Computed properties of Mg3In2GeO8 (Cm)

Mg3In2GeO8 was modelled from Cd3In2GeO8 (Cm; itself made from InGaZnO4 by substitution) by replacing Cd by Mg.

Method
PBEsol: plane-wave DFT (VASP), gave the structure
HSE06@PBE: hybrid DFT (GPAW), at the PBEsol geometry
SevenNet-0: machine-learned potential, relaxed for itself

Computing times, on virtual CPUs of a shared server
Method | k-points | One run
PBEsol (VASP) | 7×4×7 | not given
mBJ (VASP) | 7×4×7 | not given
HSE06@PBE (GPAW) | 4×2×4 | 11 min on 8 CPUs
SevenNet-0 | n/a | under 1 s on 1 CPU
One run is the wall time to compute the 14-atom cell from scratch, at fixed geometry with those k-points, plus any analysis of its bands, orbitals and charges, which differs between methods.

The HSE06@PBE k-mesh misses a band edge, which was reached by a step of 0.09 eV along the PBEsol bands.

Structure
data_Mg3In2GeO8
_symmetry_space_group_name_H-M 'Cm'
_symmetry_Int_Tables_number 8
_cell_length_a 17
_cell_length_b 3.333
_cell_length_c 5.837
_cell_angle_alpha 90
_cell_angle_beta 96.51
_cell_angle_gamma 90
loop_
_atom_site_label
_atom_site_fract_x
_atom_site_fract_y
_atom_site_fract_z
O1 0.4431 0 0.1566
O2 0.0717 0 0.3625
O3 0.1869 0 0.0823
O4 0.2938 0 0.4363
O5 0.9402 0 0.6386
O6 0.5627 0 0.8529
O7 0.686 0 0.5389
O8 0.8014 0 0.9317
Ge1 0.182 0 0.3827
Mg1 0.3232 0 0.1043
Mg2 0.8238 0 0.6143
Mg3 0.6809 0 0.8975
In1 0.0013 0 0.9964
In2 0.5031 0 0.505

Properties
Method | Band gap (eV) | Formation energy (eV/atom) | Volume per atom (Å³) | Bulk modulus (GPa)
PBEsol | 1.82 | −2.179 | 11.74 | n/a
HSE06@PBE | 3.46 | n/a | n/a | n/a
SevenNet-0 | n/a | −2.112 | 12.14 | 133

In PBEsol the gap is indirect; the valence edge is mainly O p.

Stability
At 0 K, SevenNet-0 finds no imaginary vibration in a supercell of 28 atoms.